Orthorhombic Ca3YTe4 from first principles

The starting structure is a calculated one from the Alexandria database (agm003559676).

Method
Structure relaxed by PBEsol in the program VASP. Relaxed separately: the hybrid HSE06 (VASP), the machine-learned potential PET-OMAD-S and r2SCAN (VASP).

Computing times, on virtual CPUs of a shared AMD EPYC server
Method | k-points | One run
PBEsol (VASP) | 5×5×9 | 3 min on 1 CPU
r2SCAN (VASP) | 5×5×9 | 3.8 min on 2 CPUs
rMS-RPBEl (VASP) | 5×5×9 | 2.4 min on 4 CPUs
HSEsol (VASP) | 4×4×8 | 12 min on 16 CPUs
HSE06 (VASP) | 4×4×8 | 26 min on 16 CPUs
PET-OMAD-S | n/a | under 1 s on 1 CPU
One run is the wall time to compute the 8-atom cell from scratch, at fixed geometry with those k-points, plus any analysis of its bands, orbitals and charges, which differs between methods. HSEsol (VASP) takes its exact exchange from every second k-point along each axis. HSE06 (VASP) takes its exact exchange from every second k-point along each axis.

HSE06 tends to make a metal's bands too wide and its moments too large, so a GGA is often nearer to measurement. The density of states is a broadened average over interpolated bands, and can be 20% or more from the value at the Fermi level itself.

Structure
The crystal is orthorhombic (Cmmm). Its primitive cell in POSCAR format:
Ca3YTe4
1.0
4.4138 -6.2243 0
4.4138 6.2243 0
0 0 4.3811
Ca Y Te
3 1 4
Direct
0 0 0
0 0.5 0.5
0.5 0 0.5
0.5 0.5 0
0.2541 0.2541 0.5
0.7459 0.7459 0.5
0.7474 0.2526 0
0.2526 0.7474 0

Properties
Property | PBEsol | HSE06 | PET-OMAD-S | r2SCAN
Formation energy (eV/atom) | −1.576 | −1.737 | −1.586 | −1.812
Volume per atom (Å³) | 30.09 | 31.17 | 30.06 | 31.43
Bulk modulus (GPa) | 47 | n/a | 41 | 46
Density of states at E_F (states/eV per atom) | 0.28 | 0.25 | n/a | 0.29
Shear modulus (GPa) | 28 | n/a | 27 | 29
Debye temperature from elasticity (K) | 252 | n/a | 246 | 257
Highest phonon at Γ (cm⁻¹) | 206 | n/a | 206 | n/a

It has no band gap in PBEsol, and the states at the Fermi level are mainly Y d and Ca d. It has none in HSEsol or HSE06 either.

Stability
At 0 K, PBEsol finds no imaginary vibration at the zone centre.